Sr2MgIn3Ag2 (I4mm)

This crystal was modelled from SrMg2Ag (P4/mmm; itself made from MgAg by substitution) by replacing 75% of the Mg by In in an ordered pattern.

The geometry is from PBEsol (420 eV cutoff) under symmetry constraints. Values from the machine-learned potential MACE-MPA-0 follow a separate relaxation.

Computing times, on virtual CPUs of a shared Intel Xeon (Granite Rapids) server
Method | k-points | One run
PBEsol | 8×8×8 | 64 s on 1 CPU
r2SCAN | 8×8×8 | 2.7 min on 1 CPU
MACE-MPA-0 | n/a | under 1 s on 1 CPU
One run is the wall time to compute the 8-atom cell from scratch, at fixed geometry with those k-points, plus any analysis of its bands, orbitals and charges, which differs between methods.

The density of states is a broadened average over interpolated bands, and can be 20% or more from the value at the Fermi level itself.

data_Sr2MgIn3Ag2
_symmetry_space_group_name_H-M 'I4mm'
_symmetry_Int_Tables_number 107
_cell_length_a 4.961
_cell_length_b 4.961
_cell_length_c 16.058
_cell_angle_alpha 90
_cell_angle_beta 90
_cell_angle_gamma 90
loop_
_atom_site_label
_atom_site_fract_x
_atom_site_fract_y
_atom_site_fract_z
In1 0 0 0.0978
In2 0 0 0.601
Mg1 0 0 0.4079
In3 0 0 0.8981
Sr1 0 0.5 0.2475
Ag1 0 0.5 0

Property | Method and value
Formation energy (eV/atom) | PBEsol gives −0.229, MACE-MPA-0 gives −0.217
Volume per atom (Å³) | PBEsol gives 24.70, MACE-MPA-0 gives 26.58
Density of states within 0.4 eV of E_F (states/eV per atom) | PBEsol gives 0.43

It has no band gap in PBEsol.

At 0 K, MACE-MPA-0 finds it unstable, with imaginary vibration at the zone centre (down to 28i cm⁻¹). Its PBEsol energy of mixing from SrMg2Ag and SrIn2Ag in the P4/mmm structure is −10 meV/atom.